Cubic LiIrNiGa from first principles

LiIrNiGa was derived from MgIrNiGa (F-43m) by replacing Mg by Li.

PBEsol: plane-wave DFT (GPAW), gave the structure
HSE06: hybrid DFT (VASP), relaxed for itself
PET-OMat-S: machine-learned potential, relaxed for itself
r2SCAN: meta-GGA DFT (VASP), relaxed for itself

Computing times, on virtual CPUs of a shared AMD EPYC server
Method | k-points | One run
PBEsol (GPAW) | 10×10×10 | 35 s on 2 CPUs
r2SCAN (VASP) | 10×10×10 | not given
r2SCAN-L (VASP) | 10×10×10 | not given
HSE06 (VASP) | 8×8×8 | not given
HSEsol (VASP) | 8×8×8 | not given
RPA@r2SCAN (VASP) | n/a | not given
PET-OMat-S | n/a | under 1 s on 1 CPU
PBEsol+DMFT (w2dynamics) | 18×18×18 | not given
One run is the wall time to compute the 4-atom cell from scratch, at fixed geometry with those k-points, plus any analysis of its bands, orbitals and charges, which differs between methods. HSE06 (VASP) takes its exact exchange from every second k-point along each axis. HSEsol (VASP) takes its exact exchange from every second k-point along each axis. The RPA's time for a cell covers about twenty starts of its program, on the primitive cell and several k-meshes, which count as one run. DMFT's k-points and times are for primitive cells, which can have fewer atoms, and one run covers its bands and all the iterations of its loop.

The properties listed below are for a state with no moment on Ni. The Fermi velocity is from interpolated bands, which at times puts it 10 to 20% too low. HSE06 tends to make a metal's bands too wide and its moments too large, so a GGA is often nearer to measurement. The density of states is a broadened average over interpolated bands, and can be 20% or more from the value at the Fermi level itself.

data_LiIrNiGa
_symmetry_space_group_name_H-M 'F-43m'
_symmetry_Int_Tables_number 216
_cell_length_a 5.791
_cell_length_b 5.791
_cell_length_c 5.791
_cell_angle_alpha 90
_cell_angle_beta 90
_cell_angle_gamma 90
loop_
_atom_site_label
_atom_site_fract_x
_atom_site_fract_y
_atom_site_fract_z
Li1 0 0 0
Ni1 0.25 0.25 0.25
Ga1 0 0 0.5
Ir1 0.25 0.25 0.75

At 0 K, PBEsol finds no imaginary vibration at the zone centre. The RPA's numerical error is about 5 meV per atom in a crystal with a clear gap and 15 in one without, or at times three times that, so it doesn't resolve smaller differences. Its formation energies count from magnetic elements whose own energies can be 0.1 to 0.2 eV per atom off. In RPA@r2SCAN (VASP), at the PBEsol geometry and so with some strain energy, this crystal's formation energy from the elements is −0.374 eV/atom.

Property | PBEsol | HSE06 | PET-OMat-S | r2SCAN
Formation energy (eV/atom) | −0.316 | −0.451 | −0.366 | −0.400
Volume per atom (Å³) | 12.14 | 12.12 | 12.46 | 12.14
Bulk modulus (GPa) | 174 | n/a | 154 | n/a
Density of states at E_F (states/eV per atom) | 0.34 | 0.24 | n/a | 0.32
Shear modulus (GPa) | 73 | n/a | 68 | n/a
Debye temperature from elasticity (K) | 371 | n/a | 357 | n/a
Highest phonon at Γ (cm⁻¹) | 487 | n/a | 460 | n/a
Mean Fermi velocity (10⁵ m/s) | 6.5 | 9.5 | n/a | 6.9

It has no band gap in PBEsol, and the states at the Fermi level are mainly Ni d and Ir d. It has none in HSE06 or HSEsol either. Dynamical mean-field theory (PBEsol+DMFT in w2dynamics; U = 8.5 eV and J = 0.93 eV on Ni d) describes the paramagnet at 600 K. Such results depend on U and J. The paramagnet is a Fermi liquid. It has a mass enhancement of 1.3 and no large unscreened d moment.